Relaxed structures: MgSiO3

Shear strain was applied to MgSiO3 between [010] and [001]. The strain is the decrease of the right angle between them, in hundredths of a radian. Only the atoms relaxed in the strained cells.

MgSiO3 (Pbca), relaxed in PBEsol:
{"group": "Pbca", "cell": {"a": 5.186, "b": 18.269, "c": 8.829}, "sites": [["Mg", "8c", 0.1371, 0.624, 0.3454], ["Mg", "8c", 0.1444, 0.6231, 0.986], ["O", "8c", 0.0306, 0.1828, 0.3404], ["O", "8c", 0.0403, 0.189, 0.0034], ["O", "8c", 0.1075, 0.0528, 0.807], ["O", "8c", 0.1687, 0.6967, 0.779], ["O", "8c", 0.1873, 0.0674, 0.517], ["O", "8c", 0.198, 0.0626, 0.16], ["Si", "8c", 0.0479, 0.2286, 0.8422], ["Si", "8c", 0.1999, 0.5265, 0.6625]]}

MgSiO3 (Pbca), relaxed in r2SCAN:
{"group": "Pbca", "cell": {"a": 5.174, "b": 18.238, "c": 8.812}, "sites": [["Mg", "8c", 0.1358, 0.6241, 0.3457], ["Mg", "8c", 0.1429, 0.6233, 0.9873], ["O", "8c", 0.0328, 0.1833, 0.3403], ["O", "8c", 0.0412, 0.1889, 0.0026], ["O", "8c", 0.106, 0.0525, 0.806], ["O", "8c", 0.1672, 0.6969, 0.7787], ["O", "8c", 0.1883, 0.0674, 0.5173], ["O", "8c", 0.1988, 0.0623, 0.1599], ["Si", "8c", 0.0498, 0.2284, 0.8418], ["Si", "8c", 0.2005, 0.5265, 0.6627]]}

MgSiO3 (Pbca), +1.5% shear strain between [010] and [001], relaxed in PBEsol:
{"group": "P2_1/c", "cell": {"a": 8.829, "b": 5.185, "c": 18.269, "beta": 90.86}, "sites": [["Mg", "4e", 0.0139, 0.1425, 0.6237], ["Mg", "4e", 0.1546, 0.1368, 0.8763], ["Mg", "4e", 0.3455, 0.6374, 0.8757], ["Mg", "4e", 0.4859, 0.6462, 0.6226], ["O", "4e", 0.0039, 0.5408, 0.3111], ["O", "4e", 0.0176, 0.6881, 0.0675], ["O", "4e", 0.1597, 0.6988, 0.4375], ["O", "4e", 0.1601, 0.0311, 0.3172], ["O", "4e", 0.1936, 0.1076, 0.0525], ["O", "4e", 0.2205, 0.1689, 0.6965], ["O", "4e", 0.2785, 0.6686, 0.6968], ["O", "4e", 0.3075, 0.6074, 0.0532], ["O", "4e", 0.3397, 0.1971, 0.4374], ["O", "4e", 0.3409, 0.5301, 0.3171], ["O", "4e", 0.4835, 0.1864, 0.0674], ["O", "4e", 0.497, 0.0398, 0.3109], ["Si", "4e", 0.1582, 0.0478, 0.2286], ["Si", "4e", 0.1623, 0.7, 0.5266], ["Si", "4e", 0.3372, 0.1998, 0.5265], ["Si", "4e", 0.3426, 0.5479, 0.2286]]}

MgSiO3 (Pbca), +1.5% shear strain between [010] and [001], relaxed in r2SCAN:
{"group": "P2_1/c", "cell": {"a": 8.811, "b": 5.175, "c": 18.24, "beta": 90.86}, "sites": [["Mg", "4e", 0.0126, 0.141, 0.6238], ["Mg", "4e", 0.1543, 0.1355, 0.8762], ["Mg", "4e", 0.3458, 0.6361, 0.8757], ["Mg", "4e", 0.4872, 0.6448, 0.6227], ["O", "4e", 0.0032, 0.5418, 0.3112], ["O", "4e", 0.0179, 0.6891, 0.0674], ["O", "4e", 0.1595, 0.6996, 0.4377], ["O", "4e", 0.1602, 0.0333, 0.3167], ["O", "4e", 0.1946, 0.106, 0.0522], ["O", "4e", 0.2208, 0.1676, 0.6967], ["O", "4e", 0.278, 0.6674, 0.697], ["O", "4e", 0.3066, 0.6059, 0.0528], ["O", "4e", 0.3398, 0.1979, 0.4377], ["O", "4e", 0.3409, 0.5323, 0.3166], ["O", "4e", 0.4834, 0.1875, 0.0673], ["O", "4e", 0.4978, 0.0409, 0.311], ["Si", "4e", 0.1585, 0.0497, 0.2284], ["Si", "4e", 0.1625, 0.7006, 0.5266], ["Si", "4e", 0.3371, 0.2004, 0.5265], ["Si", "4e", 0.3422, 0.5498, 0.2283]]}

MgSiO3 (Pbca), +3% shear strain between [010] and [001], relaxed in PBEsol:
{"group": "P2_1/c", "cell": {"a": 8.83, "b": 5.185, "c": 18.27, "beta": 91.72}, "sites": [["Mg", "4e", 0.0136, 0.1404, 0.6242], ["Mg", "4e", 0.1547, 0.1363, 0.8766], ["Mg", "4e", 0.3456, 0.6375, 0.8755], ["Mg", "4e", 0.486, 0.6479, 0.6221], ["O", "4e", 0.0044, 0.5417, 0.3112], ["O", "4e", 0.0181, 0.689, 0.0675], ["O", "4e", 0.1594, 0.6997, 0.4375], ["O", "4e", 0.1606, 0.0319, 0.3173], ["O", "4e", 0.1942, 0.1076, 0.0522], ["O", "4e", 0.2202, 0.1692, 0.6963], ["O", "4e", 0.2778, 0.6687, 0.697], ["O", "4e", 0.3079, 0.6071, 0.0535], ["O", "4e", 0.3394, 0.1963, 0.4374], ["O", "4e", 0.3413, 0.5298, 0.317], ["O", "4e", 0.4841, 0.1856, 0.0673], ["O", "4e", 0.4974, 0.0397, 0.3107], ["Si", "4e", 0.1587, 0.0478, 0.2287], ["Si", "4e", 0.162, 0.7003, 0.5267], ["Si", "4e", 0.337, 0.1998, 0.5265], ["Si", "4e", 0.343, 0.5481, 0.2285]]}

MgSiO3 (Pbca), +3% shear strain between [010] and [001], relaxed in r2SCAN:
{"group": "P2_1/c", "cell": {"a": 8.811, "b": 5.175, "c": 18.241, "beta": 91.72}, "sites": [["Mg", "4e", 0.0123, 0.1388, 0.6244], ["Mg", "4e", 0.1544, 0.1351, 0.8765], ["Mg", "4e", 0.3459, 0.6362, 0.8754], ["Mg", "4e", 0.4873, 0.6464, 0.6221], ["O", "4e", 0.0038, 0.5426, 0.3112], ["O", "4e", 0.0185, 0.6899, 0.0675], ["O", "4e", 0.1591, 0.7005, 0.4378], ["O", "4e", 0.1607, 0.0341, 0.3168], ["O", "4e", 0.1953, 0.1059, 0.0518], ["O", "4e", 0.2205, 0.1678, 0.6965], ["O", "4e", 0.2772, 0.6674, 0.6972], ["O", "4e", 0.3071, 0.6057, 0.0531], ["O", "4e", 0.3395, 0.1972, 0.4376], ["O", "4e", 0.3414, 0.532, 0.3165], ["O", "4e", 0.4841, 0.1867, 0.0672], ["O", "4e", 0.4983, 0.0409, 0.3108], ["Si", "4e", 0.1589, 0.0497, 0.2284], ["Si", "4e", 0.1623, 0.7009, 0.5266], ["Si", "4e", 0.3369, 0.2003, 0.5264], ["Si", "4e", 0.3425, 0.55, 0.2283]]}

MgSiO3 (Pbca), +4.5% shear strain between [010] and [001], relaxed in PBEsol:
{"group": "P2_1/c", "cell": {"a": 8.831, "b": 5.185, "c": 18.273, "beta": 92.58}, "sites": [["Mg", "4e", 0.0132, 0.1381, 0.6248], ["Mg", "4e", 0.1547, 0.1358, 0.8768], ["Mg", "4e", 0.3456, 0.6376, 0.8752], ["Mg", "4e", 0.4862, 0.6492, 0.6215], ["O", "4e", 0.0047, 0.5424, 0.3114], ["O", "4e", 0.0185, 0.6899, 0.0675], ["O", "4e", 0.159, 0.7007, 0.4376], ["O", "4e", 0.1611, 0.0328, 0.3172], ["O", "4e", 0.1949, 0.1072, 0.0519], ["O", "4e", 0.22, 0.169, 0.6961], ["O", "4e", 0.2774, 0.6682, 0.697], ["O", "4e", 0.3083, 0.6066, 0.0539], ["O", "4e", 0.3391, 0.1956, 0.4374], ["O", "4e", 0.3418, 0.5298, 0.3169], ["O", "4e", 0.4849, 0.1848, 0.0672], ["O", "4e", 0.4976, 0.0398, 0.3105], ["Si", "4e", 0.1593, 0.0482, 0.2286], ["Si", "4e", 0.1617, 0.7006, 0.5267], ["Si", "4e", 0.3367, 0.1998, 0.5264], ["Si", "4e", 0.3435, 0.5487, 0.2284]]}

MgSiO3 (Pbca), +4.5% shear strain between [010] and [001], relaxed in r2SCAN:
{"group": "P2_1/c", "cell": {"a": 8.813, "b": 5.175, "c": 18.244, "beta": 92.58}, "sites": [["Mg", "4e", 0.0119, 0.1365, 0.6251], ["Mg", "4e", 0.1545, 0.1344, 0.8768], ["Mg", "4e", 0.346, 0.6362, 0.8751], ["Mg", "4e", 0.4874, 0.648, 0.6216], ["O", "4e", 0.0049, 0.5443, 0.311], ["O", "4e", 0.019, 0.6909, 0.0676], ["O", "4e", 0.1586, 0.7015, 0.4379], ["O", "4e", 0.1612, 0.0351, 0.3169], ["O", "4e", 0.196, 0.1057, 0.0515], ["O", "4e", 0.2204, 0.1687, 0.6962], ["O", "4e", 0.2756, 0.6683, 0.6974], ["O", "4e", 0.3076, 0.6054, 0.0535], ["O", "4e", 0.3392, 0.1964, 0.4376], ["O", "4e", 0.3419, 0.5317, 0.3165], ["O", "4e", 0.4848, 0.186, 0.0671], ["O", "4e", 0.4987, 0.0412, 0.3106], ["Si", "4e", 0.1589, 0.0496, 0.2285], ["Si", "4e", 0.162, 0.7011, 0.5267], ["Si", "4e", 0.3367, 0.2002, 0.5264], ["Si", "4e", 0.3428, 0.5499, 0.2282]]}
